Relaxed structures: TiWRu2

Biaxial strain was applied to TiWRu2 in the (001) plane. Positive strain is tensile. The atoms and the rest of the lattice relaxed, so that the only stress is the imposed one.

TiWRu2 (P4/mmm), unstable to distortion according to a learned potential, relaxed in r2SCAN (VASP):
{"group": "P4/mmm", "cell": {"a": 2.978, "c": 6.584}, "sites": [["Ru", "2h", 0.5, 0.5, 0.2666], ["Ti", "1b", 0, 0, 0.5], ["W", "1a", 0, 0, 0]]}

TiWRu2 (P4/mmm), -1.5% biaxial strain in the (001) plane, relaxed in r2SCAN (VASP):
{"group": "P4/mmm", "cell": {"a": 2.933, "c": 6.699}, "sites": [["Ru", "2h", 0.5, 0.5, 0.2668], ["Ti", "1b", 0, 0, 0.5], ["W", "1a", 0, 0, 0]]}

TiWRu2 (P4/mmm), -1.5% biaxial strain in the (001) plane, relaxed in PBE (Quantum ESPRESSO):
{"group": "P4/mmm", "cell": {"a": 2.94, "c": 6.748}, "sites": [["Ru", "2h", 0.5, 0.5, 0.2665], ["Ti", "1b", 0, 0, 0.5], ["W", "1a", 0, 0, 0]]}

TiWRu2 (P4/mmm), -3% biaxial strain in the (001) plane, relaxed in r2SCAN (VASP):
{"group": "P4/mmm", "cell": {"a": 2.888, "c": 6.827}, "sites": [["Ru", "2h", 0.5, 0.5, 0.2665], ["Ti", "1b", 0, 0, 0.5], ["W", "1a", 0, 0, 0]]}

TiWRu2 (P4/mmm), -3% biaxial strain in the (001) plane, relaxed in PBE (Quantum ESPRESSO):
{"group": "P4/mmm", "cell": {"a": 2.895, "c": 6.884}, "sites": [["Ru", "2h", 0.5, 0.5, 0.266], ["Ti", "1b", 0, 0, 0.5], ["W", "1a", 0, 0, 0]]}

TiWRu2 (P4/mmm), -4.5% biaxial strain in the (001) plane, relaxed in r2SCAN (VASP):
{"group": "P4/mmm", "cell": {"a": 2.844, "c": 6.967}, "sites": [["Ru", "2h", 0.5, 0.5, 0.266], ["Ti", "1b", 0, 0, 0.5], ["W", "1a", 0, 0, 0]]}

TiWRu2 (P4/mmm), -4.5% biaxial strain in the (001) plane, relaxed in PBE (Quantum ESPRESSO):
{"group": "P4/mmm", "cell": {"a": 2.85, "c": 7.027}, "sites": [["Ru", "2h", 0.5, 0.5, 0.2654], ["Ti", "1b", 0, 0, 0.5], ["W", "1a", 0, 0, 0]]}

TiWRu2 (P4/mmm), -4.5% biaxial strain in the (001) plane, other dimensions held, relaxed in r2SCAN (VASP):
{"group": "P4/mmm", "cell": {"a": 2.844, "c": 6.585}, "sites": [["Ru", "2h", 0.5, 0.5, 0.2684], ["Ti", "1b", 0, 0, 0.5], ["W", "1a", 0, 0, 0]]}

TiWRu2 (P4/mmm), -4.5% biaxial strain in the (001) plane, other dimensions held, relaxed in PBE (Quantum ESPRESSO):
{"group": "P4/mmm", "cell": {"a": 2.85, "c": 6.63}, "sites": [["Ru", "2h", 0.5, 0.5, 0.2683], ["Ti", "1b", 0, 0, 0.5], ["W", "1a", 0, 0, 0]]}
